Relaxed structures: Na3Bi2

In Na3Bi2, every Na atom was replaced by K or Rb. Each began in the structure of Na3Bi2, and the atoms and the lattice relaxed within its symmetry.

K3Bi2 (C2/c), relaxed in PBEsol (GPAW):
{"group": "C2/c", "cell": {"a": 9.237, "b": 9.669, "c": 9.211, "beta": 104.53}, "sites": [["Bi", "8f", 0.1059, 0.2174, 0.1523], ["K", "4e", 0, 0.1536, 0.75], ["K", "8f", 0.2054, 0.4462, 0.4865]]}

K3Bi2 (C2/c), relaxed in PBE (CP2K):
{"group": "C2/c", "cell": {"a": 9.513, "b": 9.982, "c": 9.444, "beta": 104.6}, "sites": [["Bi", "8f", 0.1054, 0.2178, 0.1534], ["K", "4e", 0, 0.1519, 0.75], ["K", "8f", 0.2046, 0.4458, 0.485]]}

Rb3Bi2 (C2/c), relaxed in PBE (CP2K):
{"group": "C2/c", "cell": {"a": 9.928, "b": 10.314, "c": 9.886, "beta": 105.19}, "sites": [["Bi", "8f", 0.0988, 0.2144, 0.1569], ["Rb", "4e", 0, 0.1592, 0.75], ["Rb", "8f", 0.2061, 0.4493, 0.4826]]}
